Orthorhombic YTaN2O from first principles

This crystal was built from LaTaN2O (C2/m) by replacing La by Y.

How was it computed?
The geometry is from HSE06 (VASP, 520 eV cutoff) under symmetry constraints. Values from r2SCAN (VASP) and the machine-learned potential MACE-MPA-0 follow a separate relaxation.

Computing times, on virtual CPUs of a shared AMD EPYC server
Method | k-points | One run
HSE06 (VASP) | 3×3×3 | 6.9 min on 16 CPUs
r2SCAN (VASP) | 6×6×6 | 3.1 min on 2 CPUs
mBEEF (VASP) | 6×6×6 | 5 min on 1 CPU
SCAN (VASP) | 6×6×6 | 5 min on 2 CPUs
DD-RSH-CAM (VASP) | 3×3×3 | 7.2 min on 8 CPUs
MACE-MPA-0 | n/a | under 1 s on 1 CPU
One run is the wall time to compute the 10-atom cell from scratch, at fixed geometry with those k-points, plus any analysis of its bands, orbitals and charges, which differs between methods. One run of DD-RSH-CAM (VASP) leaves out the run for its permittivity. Semilocal runs correct the energies, forces and stresses of HSE06 (VASP) for a coarse k-mesh, and a single run's time leaves them out.

A machine-learned potential finds that this structure, once disturbed, distorts and gains at least 52 meV per atom. The HSE06 k-mesh is coarse, which can put its gap about 0.05 eV off.

Where are the atoms?
The crystal is orthorhombic (Fmmm). Its primitive cell in extended XYZ format, in Å:
10
Lattice="3.8467 -3.8839 -0.0118 3.8467 3.8839 -0.0118 -3.8342 0 4.0826" pbc="T T T"
N 1.93 -1.942 2.029
N 1.93 1.942 2.029
N 1.318 0 -0.004
N 6.376 0 -0.02
O 3.847 -1.31 -0.012
O 3.847 1.31 -0.012
Y 0.006 0 1.983
Y 3.853 0 2.076
Ta 1.923 1.942 -0.006
Ta 1.923 -1.942 -0.006

Y has 6 N at 2.38 to 2.73 and 2 O at 2.46 Å; Ta has 4 N at 2.03 to 2.04 and 2 O at 2.02 Å.

What is known of its stability?
At 0 K, MACE-MPA-0 finds it unstable, with imaginary vibration at the zone centre (down to 180i cm⁻¹).

What does the calculation predict?
Property | Method and value
Band gap (eV) | HSE06 gives 1.82, r2SCAN gives 1.27
Formation energy (eV/atom) | HSE06 gives −2.026, r2SCAN gives −2.171, MACE-MPA-0 gives −1.931
Volume per atom (Å³) | HSE06 gives 12.16, r2SCAN gives 12.29, MACE-MPA-0 gives 12.57
Harmonic-mean hole mass (m_e) | HSE06 gives 0.36, r2SCAN gives 0.36

In HSE06 the gap is indirect.